Relaxed structures: Zn2SeTe

In Zn2SeTe, one Te atom in 12 (site 3 of 4) was replaced by S, Cl or Sb. All runs used one cell of 48 atoms, in which the atoms and the lattice relaxed.

Zn2SeTe (P3m1), relaxed in r2SCAN:
{"group": "P3m1", "cell": {"a": 4.163, "c": 27.316}, "sites": [["Se", "1b", "1/3", "2/3", 0.5422], ["Se", "1b", "1/3", "2/3", 0.7773], ["Se", "1c", "2/3", "1/3", 0.6597], ["Se", "1c", "2/3", "1/3", 0.8949], ["Te", "1b", "1/3", "2/3", 0.0209], ["Te", "1b", "1/3", "2/3", 0.2855], ["Te", "1c", "2/3", "1/3", 0.1532], ["Te", "1c", "2/3", "1/3", 0.4179], ["Zn", "1b", "1/3", "2/3", 0.1173], ["Zn", "1b", "1/3", "2/3", 0.3819], ["Zn", "1b", "1/3", "2/3", 0.6324], ["Zn", "1b", "1/3", "2/3", 0.8675], ["Zn", "1c", "2/3", "1/3", 0.2496], ["Zn", "1c", "2/3", "1/3", 0.5149], ["Zn", "1c", "2/3", "1/3", 0.75], ["Zn", "1c", "2/3", "1/3", 0.9848]]}

Zn2SeTe (P3m1), relaxed in PBEsol:
{"group": "P3m1", "cell": {"a": 4.134, "c": 27.128}, "sites": [["Se", "1b", "1/3", "2/3", 0.1051], ["Se", "1b", "1/3", "2/3", 0.3404], ["Se", "1c", "2/3", "1/3", 0.2227], ["Se", "1c", "2/3", "1/3", 0.458], ["Te", "1b", "1/3", "2/3", 0.5822], ["Te", "1b", "1/3", "2/3", 0.8467], ["Te", "1c", "2/3", "1/3", 0.7145], ["Te", "1c", "2/3", "1/3", 0.979], ["Zn", "1b", "1/3", "2/3", 0.0151], ["Zn", "1b", "1/3", "2/3", 0.25], ["Zn", "1b", "1/3", "2/3", 0.4852], ["Zn", "1b", "1/3", "2/3", 0.7504], ["Zn", "1c", "2/3", "1/3", 0.1323], ["Zn", "1c", "2/3", "1/3", 0.3676], ["Zn", "1c", "2/3", "1/3", 0.6182], ["Zn", "1c", "2/3", "1/3", 0.8827]]}

Zn2SeTe (P3m1), relaxed in r2SCAN+rVV10:
{"group": "P3m1", "cell": {"a": 4.141, "c": 27.197}, "sites": [["Se", "1b", "1/3", "2/3", 0.2227], ["Se", "1b", "1/3", "2/3", 0.4578], ["Se", "1c", "2/3", "1/3", 0.1052], ["Se", "1c", "2/3", "1/3", 0.3403], ["Te", "1b", "1/3", "2/3", 0.7144], ["Te", "1b", "1/3", "2/3", 0.9791], ["Te", "1c", "2/3", "1/3", 0.582], ["Te", "1c", "2/3", "1/3", 0.8467], ["Zn", "1b", "1/3", "2/3", 0.1325], ["Zn", "1b", "1/3", "2/3", 0.3675], ["Zn", "1b", "1/3", "2/3", 0.6181], ["Zn", "1b", "1/3", "2/3", 0.8828], ["Zn", "1c", "2/3", "1/3", 0.0153], ["Zn", "1c", "2/3", "1/3", 0.25], ["Zn", "1c", "2/3", "1/3", 0.4851], ["Zn", "1c", "2/3", "1/3", 0.7505]]}

Zn2SeTe (P3m1), relaxed in HSE06:
{"group": "P3m1", "cell": {"a": 4.187, "c": 27.459}, "sites": [["Se", "1b", "1/3", "2/3", 0.5421], ["Se", "1b", "1/3", "2/3", 0.7773], ["Se", "1c", "2/3", "1/3", 0.6597], ["Se", "1c", "2/3", "1/3", 0.8949], ["Te", "1b", "1/3", "2/3", 0.0209], ["Te", "1b", "1/3", "2/3", 0.2855], ["Te", "1c", "2/3", "1/3", 0.1532], ["Te", "1c", "2/3", "1/3", 0.4178], ["Zn", "1b", "1/3", "2/3", 0.1174], ["Zn", "1b", "1/3", "2/3", 0.382], ["Zn", "1b", "1/3", "2/3", 0.6324], ["Zn", "1b", "1/3", "2/3", 0.8676], ["Zn", "1c", "2/3", "1/3", 0.2497], ["Zn", "1c", "2/3", "1/3", 0.5149], ["Zn", "1c", "2/3", "1/3", 0.75], ["Zn", "1c", "2/3", "1/3", 0.9849]]}

S substituting for Te (site 3 of 4) in Zn2SeTe (P3m1), 1 in 12, relaxed in r2SCAN:
{"group": "P31m", "cell": {"a": 7.171, "c": 27.178}, "sites": [["S", "1a", 0, 0, 0.8473], ["Se", "1a", 0, 0, 0.1048], ["Se", "1a", 0, 0, 0.3401], ["Se", "2b", "1/3", "2/3", 0.1022], ["Se", "2b", "1/3", "2/3", 0.3402], ["Se", "3c", 0, 0.334, 0.2216], ["Se", "3c", 0, 0.334, 0.4587], ["Te", "1a", 0, 0, 0.5828], ["Te", "2b", "1/3", "2/3", 0.5846], ["Te", "2b", "1/3", "2/3", 0.8475], ["Te", "3c", 0, 0.327, 0.7175], ["Te", "3c", 0, 0.3284, 0.976], ["Zn", "1a", 0, 0, 0.0154], ["Zn", "1a", 0, 0, 0.2493], ["Zn", "1a", 0, 0, 0.4857], ["Zn", "1a", 0, 0, 0.7599], ["Zn", "2b", "1/3", "2/3", 0.0115], ["Zn", "2b", "1/3", "2/3", 0.2496], ["Zn", "2b", "1/3", "2/3", 0.487], ["Zn", "2b", "1/3", "2/3", 0.7513], ["Zn", "3c", 0, 0.3058, 0.8787], ["Zn", "3c", 0, 0.3304, 0.6206], ["Zn", "3c", 0, 0.3336, 0.368], ["Zn", "3c", 0, 0.3353, 0.131]]}

S substituting for Te (site 3 of 4) in Zn2SeTe (P3m1), 1 in 12, relaxed in PBEsol:
{"group": "P31m", "cell": {"a": 7.121, "c": 26.993}, "sites": [["S", "1a", 0, 0, 0.8473], ["Se", "1a", 0, 0, 0.105], ["Se", "1a", 0, 0, 0.3402], ["Se", "2b", "1/3", "2/3", 0.1021], ["Se", "2b", "1/3", "2/3", 0.3403], ["Se", "3c", 0, 0.334, 0.2216], ["Se", "3c", 0, 0.3341, 0.4589], ["Te", "1a", 0, 0, 0.5827], ["Te", "2b", "1/3", "2/3", 0.5848], ["Te", "2b", "1/3", "2/3", 0.8474], ["Te", "3c", 0, 0.3265, 0.7175], ["Te", "3c", 0, 0.3282, 0.9758], ["Zn", "1a", 0, 0, 0.0155], ["Zn", "1a", 0, 0, 0.2493], ["Zn", "1a", 0, 0, 0.4856], ["Zn", "1a", 0, 0, 0.7601], ["Zn", "2b", "1/3", "2/3", 0.0113], ["Zn", "2b", "1/3", "2/3", 0.2496], ["Zn", "2b", "1/3", "2/3", 0.4872], ["Zn", "2b", "1/3", "2/3", 0.7512], ["Zn", "3c", 0, 0.3056, 0.8786], ["Zn", "3c", 0, 0.3301, 0.6208], ["Zn", "3c", 0, 0.3336, 0.3681], ["Zn", "3c", 0, 0.3356, 0.1308]]}

S substituting for Te (site 3 of 4) in Zn2SeTe (P3m1), 1 in 12, relaxed in r2SCAN+rVV10:
{"group": "P31m", "cell": {"a": 7.133, "c": 27.059}, "sites": [["S", "1a", 0, 0, 0.8472], ["Se", "1a", 0, 0, 0.105], ["Se", "1a", 0, 0, 0.3401], ["Se", "2b", "1/3", "2/3", 0.1022], ["Se", "2b", "1/3", "2/3", 0.3402], ["Se", "3c", 0, 0.334, 0.2217], ["Se", "3c", 0, 0.3341, 0.4587], ["Te", "1a", 0, 0, 0.5826], ["Te", "2b", "1/3", "2/3", 0.5846], ["Te", "2b", "1/3", "2/3", 0.8475], ["Te", "3c", 0, 0.3267, 0.7174], ["Te", "3c", 0, 0.3284, 0.9759], ["Zn", "1a", 0, 0, 0.0157], ["Zn", "1a", 0, 0, 0.2493], ["Zn", "1a", 0, 0, 0.4855], ["Zn", "1a", 0, 0, 0.7601], ["Zn", "2b", "1/3", "2/3", 0.0116], ["Zn", "2b", "1/3", "2/3", 0.2496], ["Zn", "2b", "1/3", "2/3", 0.487], ["Zn", "2b", "1/3", "2/3", 0.7513], ["Zn", "3c", 0, 0.3057, 0.8788], ["Zn", "3c", 0, 0.3302, 0.6207], ["Zn", "3c", 0, 0.3336, 0.368], ["Zn", "3c", 0, 0.3355, 0.131]]}

S substituting for Te (site 3 of 4) in Zn2SeTe (P3m1), 1 in 12, relaxed in HSE06:
{"group": "P31m", "cell": {"a": 7.213, "c": 27.318}, "sites": [["S", "1a", 0, 0, 0.8473], ["Se", "1a", 0, 0, 0.1048], ["Se", "1a", 0, 0, 0.3402], ["Se", "2b", "1/3", "2/3", 0.1023], ["Se", "2b", "1/3", "2/3", 0.3403], ["Se", "3c", 0, 0.3339, 0.2217], ["Se", "3c", 0, 0.334, 0.4588], ["Te", "1a", 0, 0, 0.583], ["Te", "2b", "1/3", "2/3", 0.5847], ["Te", "2b", "1/3", "2/3", 0.8475], ["Te", "3c", 0, 0.327, 0.7175], ["Te", "3c", 0, 0.3285, 0.976], ["Zn", "1a", 0, 0, 0.0153], ["Zn", "1a", 0, 0, 0.2493], ["Zn", "1a", 0, 0, 0.4857], ["Zn", "1a", 0, 0, 0.7597], ["Zn", "2b", "1/3", "2/3", 0.0114], ["Zn", "2b", "1/3", "2/3", 0.2496], ["Zn", "2b", "1/3", "2/3", 0.487], ["Zn", "2b", "1/3", "2/3", 0.7512], ["Zn", "3c", 0, 0.3062, 0.8786], ["Zn", "3c", 0, 0.3305, 0.6206], ["Zn", "3c", 0, 0.3335, 0.3681], ["Zn", "3c", 0, 0.3353, 0.1309]]}

Cl substituting for Te (site 3 of 4) in Zn2SeTe (P3m1), 1 in 12, relaxed in r2SCAN:
{"group": "P31m", "cell": {"a": 7.207, "c": 27.281}, "sites": [["Cl", "1a", 0, 0, 0.8481], ["Se", "1a", 0, 0, 0.1059], ["Se", "1a", 0, 0, 0.3402], ["Se", "2b", "1/3", "2/3", 0.1044], ["Se", "2b", "1/3", "2/3", 0.3403], ["Se", "3c", 0, 0.3333, 0.458], ["Se", "3c", 0, 0.3337, 0.2228], ["Te", "1a", 0, 0, 0.5823], ["Te", "2b", "1/3", "2/3", 0.5824], ["Te", "2b", "1/3", "2/3", 0.8469], ["Te", "3c", 0, 0.3302, 0.9788], ["Te", "3c", 0, 0.334, 0.7154], ["Zn", "1a", 0, 0, 0.0173], ["Zn", "1a", 0, 0, 0.2498], ["Zn", "1a", 0, 0, 0.4837], ["Zn", "1a", 0, 0, 0.7484], ["Zn", "2b", "1/3", "2/3", 0.0152], ["Zn", "2b", "1/3", "2/3", 0.25], ["Zn", "2b", "1/3", "2/3", 0.4839], ["Zn", "2b", "1/3", "2/3", 0.7505], ["Zn", "3c", 0, 0.3293, 0.8833], ["Zn", "3c", 0, 0.3331, 0.6175], ["Zn", "3c", 0, 0.3333, 0.3672], ["Zn", "3c", 0, 0.3345, 0.1328]]}

Cl substituting for Te (site 3 of 4) in Zn2SeTe (P3m1), 1 in 12, relaxed in PBEsol:
{"group": "P31m", "cell": {"a": 7.157, "c": 27.073}, "sites": [["Cl", "1a", 0, 0, 0.8472], ["Se", "1a", 0, 0, 0.1062], ["Se", "1a", 0, 0, 0.3403], ["Se", "2b", "1/3", "2/3", 0.1044], ["Se", "2b", "1/3", "2/3", 0.3405], ["Se", "3c", 0, 0.3335, 0.4582], ["Se", "3c", 0, 0.3338, 0.2229], ["Te", "1a", 0, 0, 0.5821], ["Te", "2b", "1/3", "2/3", 0.5826], ["Te", "2b", "1/3", "2/3", 0.8467], ["Te", "3c", 0, 0.3299, 0.9786], ["Te", "3c", 0, 0.3331, 0.7154], ["Zn", "1a", 0, 0, 0.0174], ["Zn", "1a", 0, 0, 0.2497], ["Zn", "1a", 0, 0, 0.4837], ["Zn", "1a", 0, 0, 0.75], ["Zn", "2b", "1/3", "2/3", 0.0149], ["Zn", "2b", "1/3", "2/3", 0.2499], ["Zn", "2b", "1/3", "2/3", 0.4841], ["Zn", "2b", "1/3", "2/3", 0.7503], ["Zn", "3c", 0, 0.3281, 0.883], ["Zn", "3c", 0, 0.3326, 0.6177], ["Zn", "3c", 0, 0.3333, 0.3671], ["Zn", "3c", 0, 0.3347, 0.1326]]}

Cl substituting for Te (site 3 of 4) in Zn2SeTe (P3m1), 1 in 12, relaxed in r2SCAN+rVV10:
{"group": "P31m", "cell": {"a": 7.169, "c": 27.144}, "sites": [["Cl", "1a", 0, 0, 0.8469], ["Se", "1a", 0, 0, 0.1061], ["Se", "1a", 0, 0, 0.3403], ["Se", "2b", "1/3", "2/3", 0.1044], ["Se", "2b", "1/3", "2/3", 0.3404], ["Se", "3c", 0, 0.3335, 0.4581], ["Se", "3c", 0, 0.3338, 0.2228], ["Te", "1a", 0, 0, 0.5821], ["Te", "2b", "1/3", "2/3", 0.5825], ["Te", "2b", "1/3", "2/3", 0.8467], ["Te", "3c", 0, 0.3299, 0.9785], ["Te", "3c", 0, 0.3329, 0.7154], ["Zn", "1a", 0, 0, 0.0175], ["Zn", "1a", 0, 0, 0.2497], ["Zn", "1a", 0, 0, 0.4837], ["Zn", "1a", 0, 0, 0.75], ["Zn", "2b", "1/3", "2/3", 0.015], ["Zn", "2b", "1/3", "2/3", 0.25], ["Zn", "2b", "1/3", "2/3", 0.484], ["Zn", "2b", "1/3", "2/3", 0.7504], ["Zn", "3c", 0, 0.3284, 0.883], ["Zn", "3c", 0, 0.3327, 0.6178], ["Zn", "3c", 0, 0.3333, 0.3672], ["Zn", "3c", 0, 0.3347, 0.1327]]}

Cl substituting for Te (site 3 of 4) in Zn2SeTe (P3m1), 1 in 12, relaxed in HSE06:
{"group": "P31m", "cell": {"a": 7.242, "c": 27.513}, "sites": [["Cl", "1a", 0, 0, 0.852], ["Se", "1a", 0, 0, 0.1058], ["Se", "1a", 0, 0, 0.3401], ["Se", "2b", "1/3", "2/3", 0.1048], ["Se", "2b", "1/3", "2/3", 0.3403], ["Se", "3c", 0, 0.333, 0.4577], ["Se", "3c", 0, 0.3336, 0.2227], ["Te", "1a", 0, 0, 0.5824], ["Te", "2b", "1/3", "2/3", 0.5817], ["Te", "2b", "1/3", "2/3", 0.8469], ["Te", "3c", 0, 0.3311, 0.9791], ["Te", "3c", 0, 0.336, 0.7145], ["Zn", "1a", 0, 0, 0.0171], ["Zn", "1a", 0, 0, 0.25], ["Zn", "1a", 0, 0, 0.4844], ["Zn", "1a", 0, 0, 0.7459], ["Zn", "2b", "1/3", "2/3", 0.0156], ["Zn", "2b", "1/3", "2/3", 0.2502], ["Zn", "2b", "1/3", "2/3", 0.4839], ["Zn", "2b", "1/3", "2/3", 0.7505], ["Zn", "3c", 0, 0.3298, 0.8837], ["Zn", "3c", 0, 0.3331, 0.3671], ["Zn", "3c", 0, 0.3341, 0.1329], ["Zn", "3c", 0, 0.3343, 0.6171]]}

Sb substituting for Te (site 3 of 4) in Zn2SeTe (P3m1), 1 in 12, spin-polarized, relaxed in r2SCAN:
{"group": "P31m", "cell": {"a": 7.188, "c": 27.421}, "sites": [["Sb", "1a", 0, 0, 0.8457], ["Se", "1a", 0, 0, 0.105], ["Se", "1a", 0, 0, 0.3401], ["Se", "2b", "1/3", "2/3", 0.1056], ["Se", "2b", "1/3", "2/3", 0.3401], ["Se", "3c", 0, 0.3332, 0.4574], ["Se", "3c", 0, 0.3332, 0.2228], ["Te", "1a", 0, 0, 0.5818], ["Te", "2b", "1/3", "2/3", 0.5814], ["Te", "2b", "1/3", "2/3", 0.8466], ["Te", "3c", 0, 0.3323, 0.7137], ["Te", "3c", 0, 0.3347, 0.9793], ["Zn", "1a", 0, 0, 0.0153], ["Zn", "1a", 0, 0, 0.2503], ["Zn", "1a", 0, 0, 0.4851], ["Zn", "1a", 0, 0, 0.7524], ["Zn", "2b", "1/3", "2/3", 0.0162], ["Zn", "2b", "1/3", "2/3", 0.2502], ["Zn", "2b", "1/3", "2/3", 0.4848], ["Zn", "2b", "1/3", "2/3", 0.7501], ["Zn", "3c", 0, 0.3262, 0.8832], ["Zn", "3c", 0, 0.3328, 0.1329], ["Zn", "3c", 0, 0.3333, 0.3676], ["Zn", "3c", 0, 0.3341, 0.6179]]}

Sb substituting for Te (site 3 of 4) in Zn2SeTe (P3m1), 1 in 12, spin-polarized, relaxed in PBEsol:
{"group": "P31m", "cell": {"a": 7.135, "c": 27.242}, "sites": [["Sb", "1a", 0, 0, 0.8459], ["Se", "1a", 0, 0, 0.1049], ["Se", "1a", 0, 0, 0.3402], ["Se", "2b", "1/3", "2/3", 0.1056], ["Se", "2b", "1/3", "2/3", 0.3402], ["Se", "3c", 0, 0.3331, 0.4576], ["Se", "3c", 0, 0.3332, 0.2228], ["Te", "1a", 0, 0, 0.5818], ["Te", "2b", "1/3", "2/3", 0.5813], ["Te", "2b", "1/3", "2/3", 0.8466], ["Te", "3c", 0, 0.3323, 0.7137], ["Te", "3c", 0, 0.3349, 0.9791], ["Zn", "1a", 0, 0, 0.0151], ["Zn", "1a", 0, 0, 0.2502], ["Zn", "1a", 0, 0, 0.4852], ["Zn", "1a", 0, 0, 0.7525], ["Zn", "2b", "1/3", "2/3", 0.0162], ["Zn", "2b", "1/3", "2/3", 0.2501], ["Zn", "2b", "1/3", "2/3", 0.4847], ["Zn", "2b", "1/3", "2/3", 0.7505], ["Zn", "3c", 0, 0.3266, 0.8831], ["Zn", "3c", 0, 0.3327, 0.1327], ["Zn", "3c", 0, 0.3333, 0.3675], ["Zn", "3c", 0, 0.3343, 0.6182]]}

Sb substituting for Te (site 3 of 4) in Zn2SeTe (P3m1), 1 in 12, spin-polarized, relaxed in r2SCAN+rVV10:
{"group": "P31m", "cell": {"a": 7.149, "c": 27.304}, "sites": [["Sb", "1a", 0, 0, 0.8457], ["Se", "1a", 0, 0, 0.105], ["Se", "1a", 0, 0, 0.3401], ["Se", "2b", "1/3", "2/3", 0.1057], ["Se", "2b", "1/3", "2/3", 0.3401], ["Se", "3c", 0, 0.3331, 0.4574], ["Se", "3c", 0, 0.3332, 0.2228], ["Te", "1a", 0, 0, 0.5817], ["Te", "2b", "1/3", "2/3", 0.5812], ["Te", "2b", "1/3", "2/3", 0.8466], ["Te", "3c", 0, 0.3324, 0.7136], ["Te", "3c", 0, 0.3348, 0.9792], ["Zn", "1a", 0, 0, 0.0153], ["Zn", "1a", 0, 0, 0.2502], ["Zn", "1a", 0, 0, 0.4851], ["Zn", "1a", 0, 0, 0.7525], ["Zn", "2b", "1/3", "2/3", 0.0164], ["Zn", "2b", "1/3", "2/3", 0.2502], ["Zn", "2b", "1/3", "2/3", 0.4847], ["Zn", "2b", "1/3", "2/3", 0.7504], ["Zn", "3c", 0, 0.3263, 0.8833], ["Zn", "3c", 0, 0.3327, 0.1329], ["Zn", "3c", 0, 0.3333, 0.3675], ["Zn", "3c", 0, 0.3342, 0.618]]}
